Tetragonal CaTi2Ga4 from first principles

CaTi2Ga4 was derived from YTi2Ga4 (I4/mmm) by replacing Y by Ca.

Method
r2SCAN: meta-GGA DFT (our DFT code), gave the structure
HSE06: hybrid DFT (our DFT code), at the r2SCAN geometry
PBEsol: plane-wave DFT (our DFT code), relaxed for itself

Computing times, on virtual CPUs of a shared AMD EPYC server
Method | k-points | One run
r2SCAN (our DFT code) | 9×9×9 | 55 s on 1 CPU
PBEsol (our DFT code) | 9×9×9 | 38 s on 1 CPU
SCAN (VASP) | 9×9×9 | not given
HSE06 (our DFT code) | 7×7×7 | 1.9 min on 6 CPUs
PBEsol+DMFT (w2dynamics) | 8×8×8 | not given
One run is the wall time to compute the 7-atom cell from scratch, at fixed geometry with those k-points, plus any analysis of its bands, orbitals and charges, which differs between methods. DMFT's k-points and times are for primitive cells, which can have fewer atoms, and one run covers its bands and all the iterations of its loop.

The resistivity is only the part that phonons cause in a perfect, ordered crystal, by the Boltzmann equation with harmonic phonons and no thermal expansion. In tests, half of 74 compounds measured 1.1 to 2 times r2SCAN's value, or 1.2 to 2.1 times PBEsol's, in part from their defects. A quarter measured more, carbides often several times as much, and a few about a third less than was computed. The mean over directions is the inverse of the mean conductivity, and is near a polycrystal's value. HSE06 tends to make a metal's bands too wide and its moments too large, so a GGA is often nearer to measurement. The density of states is a broadened average over interpolated bands, and can be 20% or more from the value at the Fermi level itself. A review of the runs doubts the density of states, as the average over energy may be far from the value at the Fermi level itself, and can even change the other way.

Properties
Property | r2SCAN | HSE06 | PBEsol
Formation energy (eV/atom) | −0.490 | n/a | −0.486
Volume per atom (Å³) | 17.73 | n/a | 17.28
Resistivity from phonons at 300 K (mean over directions), in μΩ cm | 49.5 | n/a | 38.7
Bulk modulus (GPa) | n/a | n/a | 90
Density of states at E_F (states/eV per atom) | 0.77 | 0.60 | 0.78
Shear modulus (GPa) | n/a | n/a | 54

It has no band gap in r2SCAN, and the states at the Fermi level are mainly Ti d. It has none in HSE06 either. Dynamical mean-field theory (PBEsol+DMFT in w2dynamics; U = 3.7 eV and J = 0.57 eV on Ti d) describes the paramagnet at 600 K. Such results depend on U and J. The paramagnet is a Fermi liquid. It has a mass enhancement of 1.2 and no large unscreened d moment.

Stability
At 0 K, r2SCAN finds no imaginary vibration in a supercell of 56 atoms.

Structure
Tetragonal, I4/mmm (No. 139), with a = 6.849 Å, c = 5.290 Å
Ti 4d (0, 1/2, 1/4)
Ga 8h (0.301, 0.301, 0)
Ca 2a (0, 0, 0)